Relaxed structures: MgV2O6

In MgV2O6, one O atom in 24 (1-fold site) was replaced by H, N or P. All runs used one cell of 36 atoms, in which the atoms and the lattice relaxed.

MgV2O6 (Amm2), relaxed in r2SCAN:
{"group": "Amm2", "cell": {"a": 5.133, "b": 5.422, "c": 9.584}, "sites": [["Mg", "2a", 0, 0, 0.4368], ["O", "2a", 0, 0, 0.2317], ["O", "2b", 0.5, 0, 0.7741], ["O", "8f", 0.2426, 0.2228, 0.9966], ["V", "2a", 0, 0, 0.061], ["V", "2b", 0.5, 0, 0.938]]}

N substituting for O (1-fold site) in MgV2O6 (Amm2), 1 in 24, spin-polarized, relaxed in r2SCAN:
{"group": "Cmm2", "cell": {"a": 10.295, "b": 10.849, "c": 9.586}, "sites": [["Mg", "4c", 0.25, 0.25, 0.9364], ["Mg", "4d", 0.2489, 0, 0.437], ["N", "2b", 0, 0.5, 0.7724], ["O", "2a", 0, 0, 0.7716], ["O", "4c", 0.25, 0.25, 0.7313], ["O", "4d", 0.2471, 0, 0.2318], ["O", "4e", 0, 0.2505, 0.2745], ["O", "8f", 0.1279, 0.1113, 0.9948], ["O", "8f", 0.1285, 0.139, 0.4968], ["O", "8f", 0.1292, 0.3616, 0.4959], ["O", "8f", 0.1307, 0.3884, 0.9984], ["V", "2a", 0, 0, 0.9355], ["V", "2b", 0, 0.5, 0.9467], ["V", "4c", 0.25, 0.25, 0.5606], ["V", "4d", 0.2478, 0, 0.0612], ["V", "4e", 0, 0.2508, 0.4383]]}

N substituting for O (1-fold site) in MgV2O6 (Amm2), 1 in 24, spin-polarized, relaxed in PBEsol:
{"group": "Cmm2", "cell": {"a": 10.268, "b": 10.876, "c": 9.599}, "sites": [["Mg", "4c", 0.25, 0.25, 0.9363], ["Mg", "4d", 0.2492, 0, 0.4365], ["N", "2b", 0, 0.5, 0.7742], ["O", "2a", 0, 0, 0.7706], ["O", "4c", 0.25, 0.25, 0.7308], ["O", "4d", 0.2448, 0, 0.2308], ["O", "4e", 0, 0.2502, 0.2749], ["O", "8f", 0.1279, 0.1112, 0.9932], ["O", "8f", 0.1284, 0.139, 0.4969], ["O", "8f", 0.1288, 0.3614, 0.4962], ["O", "8f", 0.1298, 0.3881, 0.0007], ["V", "2a", 0, 0, 0.9346], ["V", "2b", 0, 0.5, 0.9473], ["V", "4c", 0.25, 0.25, 0.5601], ["V", "4d", 0.2479, 0, 0.0602], ["V", "4e", 0, 0.2504, 0.439]]}

P substituting for O (1-fold site) in MgV2O6 (Amm2), 1 in 24, spin-polarized, relaxed in r2SCAN:
{"group": "Cmm2", "cell": {"a": 10.268, "b": 10.852, "c": 9.64}, "sites": [["Mg", "4c", 0.25, 0.25, 0.938], ["Mg", "4d", 0.2484, 0, 0.4358], ["O", "2a", 0, 0, 0.7677], ["O", "4c", 0.25, 0.25, 0.7311], ["O", "4d", 0.2357, 0, 0.2331], ["O", "4e", 0, 0.2449, 0.2747], ["O", "8f", 0.1281, 0.1112, 0.9902], ["O", "8f", 0.1286, 0.1381, 0.4988], ["O", "8f", 0.129, 0.3605, 0.494], ["O", "8f", 0.1297, 0.3879, 0.01], ["P", "2b", 0, 0.5, 0.7348], ["V", "2a", 0, 0, 0.9307], ["V", "2b", 0, 0.5, 0.9574], ["V", "4c", 0.25, 0.25, 0.561], ["V", "4d", 0.2459, 0, 0.0635], ["V", "4e", 0, 0.2475, 0.4374]]}

P substituting for O (1-fold site) in MgV2O6 (Amm2), 1 in 24, spin-polarized, relaxed in PBEsol:
{"group": "Cmm2", "cell": {"a": 10.252, "b": 10.877, "c": 9.638}, "sites": [["Mg", "4c", 0.25, 0.25, 0.9379], ["Mg", "4d", 0.2484, 0, 0.4361], ["O", "2a", 0, 0, 0.771], ["O", "4c", 0.25, 0.25, 0.7313], ["O", "4d", 0.241, 0, 0.2322], ["O", "4e", 0, 0.2517, 0.2762], ["O", "8f", 0.1282, 0.1113, 0.9927], ["O", "8f", 0.1283, 0.3619, 0.4987], ["O", "8f", 0.1287, 0.1392, 0.4972], ["O", "8f", 0.1287, 0.3885, 0.0052], ["P", "2b", 0, 0.5, 0.7279], ["V", "2a", 0, 0, 0.9344], ["V", "2b", 0, 0.5, 0.951], ["V", "4c", 0.25, 0.25, 0.5612], ["V", "4d", 0.2476, 0, 0.0621], ["V", "4e", 0, 0.2504, 0.4394]]}
